Computed properties of Ni2InBi3 (Amm2)

This crystal was derived from Ag2InBi3 (Amm2; itself made from Bi by substitution) by replacing Ag by Ni.

r2SCAN: meta-GGA DFT (VASP), gave the structure
PBEsol: plane-wave DFT (GPAW), relaxed for itself

Computing times, on virtual CPUs of a shared Intel Xeon server
Method | k-points | One run
r2SCAN (VASP) | 11×8×8 | not given
r2SCAN (GPAW) | 11×8×8 | 18 min on 8 CPUs
PBEsol (GPAW) | 11×8×8 | 5.6 min on 8 CPUs
One run is the wall time to compute the 6-atom cell from scratch, at fixed geometry with those k-points, plus any analysis of its bands, orbitals and charges, which differs between methods.

An atom moved by 0.9 Å as the cell relaxed, so its bonds may not be those that it was built with. The cell's proportions changed by 52% as it relaxed. A machine-learned potential finds that this structure, once disturbed, distorts and gains at least 51 meV per atom. The properties listed below are for a state with no moment on Ni. The density of states is a broadened average over interpolated bands, and can be 20% or more from the value at the Fermi level itself.

data_Ni2InBi3
_symmetry_space_group_name_H-M 'Amm2'
_symmetry_Int_Tables_number 38
_cell_length_a 3.276
_cell_length_b 4.002
_cell_length_c 21.175
_cell_angle_alpha 90
_cell_angle_beta 90
_cell_angle_gamma 90
loop_
_atom_site_label
_atom_site_fract_x
_atom_site_fract_y
_atom_site_fract_z
Ni1 0.5 0 0.5609
Ni2 0 0 0.6554
In1 0.5 0 0.1426
Bi1 0 0 0.0031
Bi2 0 0 0.3773
Bi3 0.5 0 0.7606

Property | r2SCAN | PBEsol
Formation energy (eV/atom) | 0.146 | 0.073
Volume per atom (Å³) | 23.14 | 22.41
Density of states at E_F (states/eV per atom) | 0.57 | 0.58

It has no band gap in r2SCAN, and the states at the Fermi level are mainly Ni d and Bi p. The machine-learned potential SevenNet-0 has no result, as it relaxes the parent to another structure.

In r2SCAN it is unstable against its elements.